Relaxed structures: LaMnO3

In LaMnO3, every Mn atom was replaced by Cr or In. Each began in the structure of LaMnO3, and the atoms and the lattice relaxed within its symmetry.

LaCrO3 (Pnma), spin-polarized, not the ground state, relaxed in r2SCAN (VASP):
{"group": "Pnma", "cell": {"a": 5.514, "b": 7.791, "c": 5.522}, "sites": [["Cr", "4a", 0, 0, 0], ["La", "4c", 0.029, 0.25, 0.5059], ["O", "4c", 0.0122, 0.75, 0.9272], ["O", "8d", 0.2177, 0.5389, 0.282]]}

LaCrO3 (Pnma), spin-polarized, not the ground state, relaxed in PBEsol (VASP):
{"group": "Pnma", "cell": {"a": 5.468, "b": 7.725, "c": 5.475}, "sites": [["Cr", "4a", 0, 0, 0], ["La", "4c", 0.0319, 0.25, 0.5062], ["O", "4c", 0.0119, 0.75, 0.9274], ["O", "8d", 0.2163, 0.539, 0.2834]]}

LaInO3 (Pnma), held on the lattice of LaMnO3, relaxed in r2SCAN (VASP):
{"group": "Pnma", "cell": {"a": 5.547, "b": 7.823, "c": 5.543}, "sites": [["In", "4a", 0, 0, 0], ["La", "4c", 0.0503, 0.25, 0.5114], ["O", "4c", 0.0292, 0.75, 0.8905], ["O", "8d", 0.1963, 0.5562, 0.3047]]}

LaInO3 (Pnma), held on the lattice of LaMnO3, relaxed in PBEsol (VASP):
{"group": "Pnma", "cell": {"a": 5.485, "b": 7.745, "c": 5.488}, "sites": [["In", "4a", 0, 0, 0], ["La", "4c", 0.0544, 0.25, 0.5125], ["O", "4c", 0.0273, 0.75, 0.888], ["O", "8d", 0.1943, 0.557, 0.3066]]}
